Relaxed structures: CsScBr2Cl

Biaxial strain was applied to CsScBr2Cl in the (110) plane. Positive strain is tensile. The atoms and the rest of the lattice relaxed, so that the only stress is the imposed one.

CsScBr2Cl (P4/mmm), +0.75% biaxial strain in the (110) plane, relaxed in PBEsol (Quantum ESPRESSO):
{"group": "Cmmm", "cell": {"a": 7.533, "b": 7.639, "c": 5.089}, "sites": [["Br", "4e", 0.25, 0.25, 0], ["Cl", "2d", 0, 0, 0.5], ["Cs", "2c", 0, 0.5, 0.5], ["Sc", "2a", 0, 0, 0]]}

CsScBr2Cl (P4/mmm), +1.5% biaxial strain in the (110) plane, relaxed in PBEsol (Quantum ESPRESSO):
{"group": "Cmmm", "cell": {"a": 7.486, "b": 7.695, "c": 5.127}, "sites": [["Br", "4e", 0.25, 0.25, 0], ["Cl", "2d", 0, 0, 0.5], ["Cs", "2c", 0, 0.5, 0.5], ["Sc", "2a", 0, 0, 0]]}

CsScBr2Cl (P4/mmm), +2.25% biaxial strain in the (110) plane, relaxed in PBEsol (Quantum ESPRESSO):
{"group": "Cmmm", "cell": {"a": 7.442, "b": 7.752, "c": 5.165}, "sites": [["Br", "4e", 0.25, 0.25, 0], ["Cl", "2d", 0, 0, 0.5], ["Cs", "2c", 0, 0.5, 0.5], ["Sc", "2a", 0, 0, 0]]}

CsScBr2Cl (P4/mmm), +2.25% biaxial strain in the (110) plane, other dimensions held, relaxed in PBEsol (Quantum ESPRESSO):
{"group": "Cmmm", "cell": {"a": 7.582, "b": 7.752, "c": 5.165}, "sites": [["Br", "4e", 0.25, 0.25, 0], ["Cl", "2d", 0, 0, 0.5], ["Cs", "2c", 0, 0.5, 0.5], ["Sc", "2a", 0, 0, 0]]}
